Relaxed structures: La2Cu2Cd

Films of La2Cu2Cd with (100) faces were cut to different thicknesses. Each has the bulk's composition, and bare surfaces. Indices refer to the conventional cell of the ordered crystal (Cmmm). The in-plane lattice was held at the bulk's, and all atoms relaxed.

The (100) surface of La2Cu2Cd (Cmmm), 4.3 Å film, relaxed in PBE (VASP):
10
Lattice="14.816 0 0 0 3.8519 0 0 0 15.1677" pbc="T T F"
La 2.342 0 6.348
La 12.474 0 6.348
Cu 4.711 1.926 6.715
Cu 10.105 1.926 6.715
Cd 7.408 1.926 7.153
Cd 0 1.926 8.014
Cu 2.697 1.926 8.453
Cu 12.119 1.926 8.453
La 5.066 0 8.82
La 9.75 0 8.82

The (100) surface of La2Cu2Cd (Cmmm), 6.5 Å film, relaxed in PBE (VASP):
15
Lattice="14.816 0 0 0 3.8519 0 0 0 17.3355" pbc="T T F"
Cd 7.408 1.926 6.55
Cu 4.568 1.926 6.559
Cu 10.248 1.926 6.559
La 2.05 0 6.704
La 12.766 0 6.704
La 5.438 0 8.668
La 9.378 0 8.668
Cd 0 1.926 8.668
Cu 3.047 1.926 8.668
Cu 11.769 1.926 8.668
La 2.05 0 10.631
La 12.766 0 10.631
Cu 4.568 1.926 10.776
Cd 7.408 1.926 10.786
Cu 10.248 1.926 10.776

The (100) surface of La2Cu2Cd (Cmmm), 8.7 Å film, relaxed in PBE (VASP):
20
Lattice="14.816 0 0 0 3.8519 0 0 0 19.5032" pbc="T T F"
La 2.13 0 6.592
La 12.686 0 6.592
Cu 4.642 1.926 6.627
Cd 7.408 1.926 6.649
Cu 10.174 1.926 6.627
Cd 0 1.926 8.36
Cu 3.069 1.926 8.605
Cu 11.747 1.926 8.605
La 5.465 0 8.829
La 9.351 0 8.829
La 1.943 0 10.674
La 12.873 0 10.674
Cu 4.339 1.926 10.898
Cu 10.477 1.926 10.898
Cd 7.408 1.926 11.144
La 5.278 0 12.911
La 9.539 0 12.911
Cd 0 1.926 12.854
Cu 2.766 1.926 12.876
Cu 12.05 1.926 12.876
